Relaxed structures: MoSi2

A uniaxial stress strained MoSi2 along [110]. Positive strain is tensile. The atoms and the rest of the lattice relaxed, so that the only stress is the imposed one.

MoSi2 (I4/mmm), -0.8% uniaxial strain along [110], relaxed in PBE (VASP):
{"group": "Fmmm", "cell": {"a": 4.514, "b": 4.554, "c": 7.884}, "sites": [["Mo", "4a", 0, 0, 0], ["Si", "8i", 0, 0, 0.335]]}

MoSi2 (I4/mmm), +0.8% uniaxial strain along [110], relaxed in PBE (VASP):
{"group": "Fmmm", "cell": {"a": 4.546, "b": 4.587, "c": 7.864}, "sites": [["Mo", "4a", 0, 0, 0], ["Si", "8i", 0, 0, 0.3351]]}

MoSi2 (I4/mmm), +1.6% uniaxial strain along [110], relaxed in PBE (VASP):
{"group": "Fmmm", "cell": {"a": 4.543, "b": 4.623, "c": 7.855}, "sites": [["Mo", "4a", 0, 0, 0], ["Si", "8i", 0, 0, 0.3352]]}

MoSi2 (I4/mmm), +1.6% uniaxial strain along [110], other dimensions held, relaxed in PBE (VASP):
{"group": "Fmmm", "cell": {"a": 4.55, "b": 4.623, "c": 7.874}, "sites": [["Mo", "4a", 0, 0, 0], ["Si", "8i", 0, 0, 0.3353]]}
